Relaxed structures: Ta3Mo

Films of Ta3Mo with (100) faces were cut to different thicknesses. Each has the bulk's composition, and bare surfaces. Indices refer to the conventional cell of the ordered crystal (I4/mmm). On the cubic axes of the simpler crystal in which Mo and Ta aren't told apart, (100) is of the type {110}. The in-plane lattice was held at the bulk's, and all atoms relaxed.

Ta3Mo (I4/mmm), relaxed in r2SCAN+SOC:
{"group": "I4/mmm", "cell": {"a": 4.617, "c": 12.996}, "sites": [["Mo", "4e", 0, 0, 0.3726], ["Ta", "4c", 0, 0.5, 0], ["Ta", "4d", 0, 0.5, 0.25], ["Ta", "4e", 0, 0, 0.122]]}

The (100) surface of Ta3Mo (I4/mmm), 4.6 Å film, relaxed in r2SCAN:
16
Lattice="4.6166 0 0 0 13.0033 0 0 0 15.292" pbc="T T F"
Ta 2.308 4.881 6.441
Ta 2.308 8.122 6.441
Ta 0 6.502 6.497
Ta 0 3.172 6.596
Ta 0 9.831 6.596
Ta 0 0 6.651
Mo 2.308 1.623 6.743
Mo 2.308 11.381 6.743
Mo 0 4.879 8.549
Mo 0 8.124 8.549
Ta 2.308 6.502 8.641
Ta 2.308 3.33 8.696
Ta 2.308 9.674 8.696
Ta 2.308 0 8.795
Ta 0 1.62 8.851
Ta 0 11.383 8.851

The (100) surface of Ta3Mo (I4/mmm), 4.6 Å film, relaxed in PBEsol:
16
Lattice="4.584 0 0 0 12.9146 0 0 0 15.292" pbc="T T F"
Ta 2.292 4.838 6.453
Ta 0 6.457 6.5
Ta 2.292 8.076 6.453
Ta 0 3.146 6.594
Ta 0 9.769 6.594
Ta 0 0 6.656
Mo 2.292 1.607 6.751
Mo 2.292 11.308 6.751
Mo 0 4.85 8.541
Mo 0 8.064 8.541
Ta 2.292 6.457 8.636
Ta 2.292 3.311 8.698
Ta 2.292 9.603 8.698
Ta 2.292 0 8.792
Ta 0 1.619 8.839
Ta 0 11.296 8.839

The (100) surface of Ta3Mo (I4/mmm), 4.6 Å film, relaxed in r2SCAN+SOC:
16
Lattice="4.6173 0 0 0 12.9966 0 0 0 15.292" pbc="T T F"
Ta 2.309 4.881 6.442
Ta 2.309 8.116 6.442
Ta 0 6.498 6.503
Ta 0 0 6.646
Ta 0 3.174 6.596
Ta 0 9.822 6.596
Mo 2.309 1.625 6.738
Mo 2.309 11.372 6.738
Mo 0 4.874 8.554
Ta 2.309 6.498 8.646
Mo 0 8.123 8.554
Ta 2.309 3.324 8.696
Ta 2.309 9.673 8.696
Ta 2.309 0 8.789
Ta 0 1.617 8.85
Ta 0 11.379 8.85

The (100) surface of Ta3Mo (I4/mmm), 6.9 Å film, relaxed in r2SCAN:
24
Lattice="4.6166 0 0 0 13.0033 0 0 0 17.584" pbc="T T F"
Ta 0 0 6.533
Ta 2.308 4.913 6.465
Ta 2.308 8.091 6.465
Mo 2.308 1.662 6.586
Ta 0 3.218 6.558
Ta 0 6.502 6.579
Ta 0 9.785 6.558
Mo 2.308 11.341 6.586
Ta 2.308 0 8.792
Ta 0 1.593 8.792
Ta 2.308 3.278 8.792
Mo 0 4.855 8.792
Ta 2.308 6.502 8.792
Mo 0 8.148 8.792
Ta 2.308 9.726 8.792
Ta 0 11.41 8.792
Mo 2.308 1.662 10.998
Ta 0 3.218 11.026
Ta 0 6.502 11.005
Ta 0 9.785 11.026
Mo 2.308 11.341 10.998
Ta 0 0 11.052
Ta 2.308 4.913 11.119
Ta 2.308 8.091 11.119

The (100) surface of Ta3Mo (I4/mmm), 6.9 Å film, relaxed in PBEsol:
24
Lattice="4.584 0 0 0 12.9146 0 0 0 17.584" pbc="T T F"
Ta 0 0 6.539
Ta 2.292 4.869 6.487
Ta 2.292 8.046 6.487
Mo 2.292 1.645 6.606
Ta 0 3.204 6.564
Ta 0 6.457 6.584
Ta 0 9.71 6.564
Mo 2.292 11.27 6.606
Ta 2.292 0 8.792
Ta 0 1.588 8.792
Ta 2.292 3.256 8.792
Mo 0 4.827 8.792
Ta 2.292 6.457 8.792
Mo 0 8.087 8.792
Ta 2.292 9.658 8.792
Ta 0 11.327 8.792
Ta 0 0 11.045
Mo 2.292 1.645 10.978
Ta 0 3.204 11.02
Ta 0 6.457 11
Ta 0 9.71 11.02
Mo 2.292 11.27 10.978
Ta 2.292 4.869 11.097
Ta 2.292 8.046 11.097

The (100) surface of Ta3Mo (I4/mmm), 6.9 Å film, relaxed in r2SCAN+SOC:
24
Lattice="4.6173 0 0 0 12.9966 0 0 0 17.584" pbc="T T F"
Ta 0 0 6.531
Ta 2.309 4.91 6.464
Ta 2.309 8.086 6.464
Mo 2.309 1.663 6.586
Ta 0 3.215 6.56
Ta 0 6.498 6.584
Ta 0 9.782 6.56
Mo 2.309 11.334 6.586
Ta 2.309 0 8.792
Ta 0 1.591 8.792
Ta 2.309 3.275 8.792
Mo 0 4.852 8.792
Ta 2.309 6.498 8.792
Mo 0 8.145 8.792
Ta 2.309 9.721 8.792
Ta 0 11.406 8.792
Mo 2.309 1.663 10.998
Ta 0 3.215 11.024
Ta 0 6.498 11
Ta 0 9.782 11.024
Mo 2.309 11.334 10.998
Ta 0 0 11.053
Ta 2.309 4.91 11.12
Ta 2.309 8.086 11.12

The (100) surface of Ta3Mo (I4/mmm), 9.2 Å film, relaxed in r2SCAN:
32
Lattice="4.6166 0 0 0 13.0033 0 0 0 19.8761" pbc="T T F"
Ta 2.308 4.92 6.459
Ta 2.308 8.083 6.459
Ta 0 0 6.583
Mo 2.308 1.664 6.648
Ta 0 3.215 6.598
Ta 0 6.502 6.581
Ta 0 9.789 6.598
Mo 2.308 11.339 6.648
Ta 2.308 6.502 8.74
Ta 2.308 0 8.818
Ta 0 1.586 8.81
Ta 2.308 3.26 8.776
Mo 0 4.849 8.757
Mo 0 8.154 8.757
Ta 2.308 9.743 8.776
Ta 0 11.418 8.81
Ta 0 0 11.136
Mo 2.308 1.652 11.119
Ta 0 3.242 11.1
Ta 2.308 4.916 11.066
Ta 0 6.502 11.058
Ta 2.308 8.087 11.066
Ta 0 9.762 11.1
Mo 2.308 11.351 11.119
Mo 0 4.837 13.228
Mo 0 8.166 13.228
Ta 2.308 0 13.295
Ta 2.308 3.287 13.278
Ta 2.308 6.502 13.293
Ta 2.308 9.716 13.278
Ta 0 1.581 13.417
Ta 0 11.422 13.417

The (100) surface of Ta3Mo (I4/mmm), 9.2 Å film, relaxed in PBEsol:
32
Lattice="4.584 0 0 0 12.9146 0 0 0 19.8761" pbc="T T F"
Ta 2.292 4.872 6.493
Ta 2.292 8.043 6.493
Ta 0 0 6.593
Ta 0 3.194 6.606
Ta 0 6.457 6.598
Ta 0 9.72 6.606
Mo 2.292 1.642 6.672
Mo 2.292 11.273 6.672
Ta 2.292 6.457 8.747
Ta 2.292 0 8.828
Ta 0 1.581 8.815
Ta 2.292 3.236 8.786
Mo 0 4.82 8.759
Mo 0 8.095 8.759
Ta 2.292 9.678 8.786
Ta 0 11.333 8.815
Ta 0 6.457 11.048
Ta 0 0 11.129
Mo 2.292 1.638 11.117
Ta 0 3.221 11.09
Ta 2.292 4.876 11.061
Ta 2.292 8.038 11.061
Ta 0 9.693 11.09
Mo 2.292 11.277 11.117
Mo 0 4.816 13.204
Mo 0 8.099 13.204
Ta 2.292 0 13.279
Ta 2.292 3.263 13.27
Ta 2.292 6.457 13.283
Ta 2.292 9.652 13.27
Ta 0 1.585 13.383
Ta 0 11.329 13.383

The (100) surface of Ta3Mo (I4/mmm), 9.2 Å film, relaxed in r2SCAN+SOC:
32
Lattice="4.6173 0 0 0 12.9966 0 0 0 19.8761" pbc="T T F"
Ta 2.309 4.919 6.456
Ta 2.309 8.078 6.456
Ta 0 0 6.578
Mo 2.309 1.664 6.646
Ta 0 3.213 6.598
Ta 0 6.498 6.586
Ta 0 9.784 6.598
Mo 2.309 11.332 6.646
Ta 2.309 6.498 8.74
Ta 2.309 0 8.818
Ta 0 1.584 8.809
Ta 2.309 3.259 8.776
Mo 0 4.846 8.76
Mo 0 8.15 8.76
Ta 2.309 9.738 8.776
Ta 0 11.413 8.809
Ta 0 0 11.136
Mo 2.309 1.652 11.116
Ta 0 3.239 11.1
Ta 2.309 4.914 11.067
Ta 0 6.498 11.058
Ta 2.309 8.082 11.067
Ta 0 9.757 11.1
Mo 2.309 11.345 11.116
Mo 0 4.834 13.23
Mo 0 8.163 13.23
Ta 2.309 0 13.29
Ta 2.309 3.286 13.278
Ta 2.309 6.498 13.298
Ta 2.309 9.711 13.278
Ta 0 1.58 13.42
Ta 0 11.417 13.42

The (100) surface of Ta3Mo (I4/mmm), 11.5 Å film, relaxed in r2SCAN:
40
Lattice="4.6166 0 0 0 13.0033 0 0 0 22.1681" pbc="T T F"
Ta 0 0 6.549
Ta 2.308 4.921 6.453
Ta 2.308 8.082 6.453
Mo 2.308 1.667 6.621
Ta 0 3.219 6.573
Ta 0 6.502 6.573
Ta 0 9.784 6.573
Mo 2.308 11.336 6.621
Ta 2.308 0 8.806
Ta 0 1.595 8.786
Ta 2.308 3.276 8.782
Mo 0 4.855 8.782
Ta 2.308 6.502 8.755
Mo 0 8.148 8.782
Ta 2.308 9.727 8.782
Ta 0 11.408 8.786
Ta 0 0 11.084
Mo 2.308 1.662 11.084
Ta 0 3.266 11.084
Ta 2.308 4.924 11.084
Ta 0 6.502 11.084
Ta 2.308 8.079 11.084
Ta 0 9.737 11.084
Mo 2.308 11.342 11.084
Ta 2.308 0 13.363
Ta 0 1.595 13.382
Ta 2.308 3.276 13.386
Mo 0 4.855 13.386
Ta 2.308 6.502 13.413
Mo 0 8.148 13.386
Ta 2.308 9.727 13.386
Ta 0 11.408 13.382
Mo 2.308 1.667 15.547
Mo 2.308 11.336 15.547
Ta 0 0 15.619
Ta 0 3.219 15.595
Ta 0 6.502 15.596
Ta 0 9.784 15.595
Ta 2.308 4.921 15.715
Ta 2.308 8.082 15.715

The (100) surface of Ta3Mo (I4/mmm), 11.5 Å film, relaxed in PBEsol:
40
Lattice="4.584 0 0 0 12.9146 0 0 0 22.1681" pbc="T T F"
Ta 2.292 4.873 6.494
Ta 2.292 8.041 6.494
Ta 0 0 6.566
Mo 2.292 1.646 6.65
Ta 0 3.199 6.592
Ta 0 6.457 6.601
Ta 0 9.716 6.592
Mo 2.292 11.269 6.65
Ta 2.292 0 8.819
Ta 0 1.589 8.798
Ta 2.292 3.251 8.798
Mo 0 4.825 8.795
Ta 2.292 6.457 8.773
Mo 0 8.089 8.795
Ta 2.292 9.664 8.798
Ta 0 11.325 8.798
Ta 0 0 11.084
Mo 2.292 1.642 11.084
Ta 0 3.24 11.084
Ta 2.292 4.879 11.084
Ta 0 6.457 11.084
Ta 2.292 8.036 11.084
Ta 0 9.675 11.084
Mo 2.292 11.272 11.084
Ta 2.292 0 13.349
Ta 0 1.589 13.37
Ta 2.292 3.251 13.37
Mo 0 4.825 13.373
Ta 2.292 6.457 13.395
Mo 0 8.089 13.373
Ta 2.292 9.664 13.37
Ta 0 11.325 13.37
Mo 2.292 1.646 15.519
Mo 2.292 11.269 15.519
Ta 0 0 15.602
Ta 0 3.199 15.576
Ta 0 6.457 15.567
Ta 0 9.716 15.576
Ta 2.292 4.873 15.674
Ta 2.292 8.041 15.674

The (100) surface of Ta3Mo (I4/mmm), 11.5 Å film, relaxed in r2SCAN+SOC:
40
Lattice="4.6173 0 0 0 12.9966 0 0 0 22.1681" pbc="T T F"
Ta 0 0 6.547
Ta 2.309 4.92 6.451
Ta 2.309 8.077 6.451
Mo 2.309 1.668 6.623
Ta 0 3.218 6.575
Ta 0 6.498 6.577
Ta 0 9.779 6.575
Mo 2.309 11.329 6.623
Ta 2.309 0 8.805
Ta 0 1.594 8.786
Ta 2.309 3.274 8.781
Mo 0 4.852 8.783
Ta 2.309 6.498 8.754
Mo 0 8.144 8.783
Ta 2.309 9.722 8.781
Ta 0 11.403 8.786
Ta 0 0 11.084
Mo 2.309 1.661 11.084
Ta 0 3.264 11.084
Ta 2.309 4.923 11.084
Ta 0 6.498 11.084
Ta 2.309 8.074 11.084
Ta 0 9.732 11.084
Mo 2.309 11.335 11.084
Ta 2.309 0 13.363
Ta 0 1.594 13.382
Ta 2.309 3.274 13.387
Mo 0 4.852 13.385
Ta 2.309 6.498 13.414
Mo 0 8.144 13.385
Ta 2.309 9.722 13.387
Ta 0 11.403 13.382
Mo 2.309 1.668 15.545
Mo 2.309 11.329 15.545
Ta 0 0 15.621
Ta 0 3.218 15.594
Ta 0 6.498 15.592
Ta 0 9.779 15.594
Ta 2.309 4.92 15.717
Ta 2.309 8.077 15.717
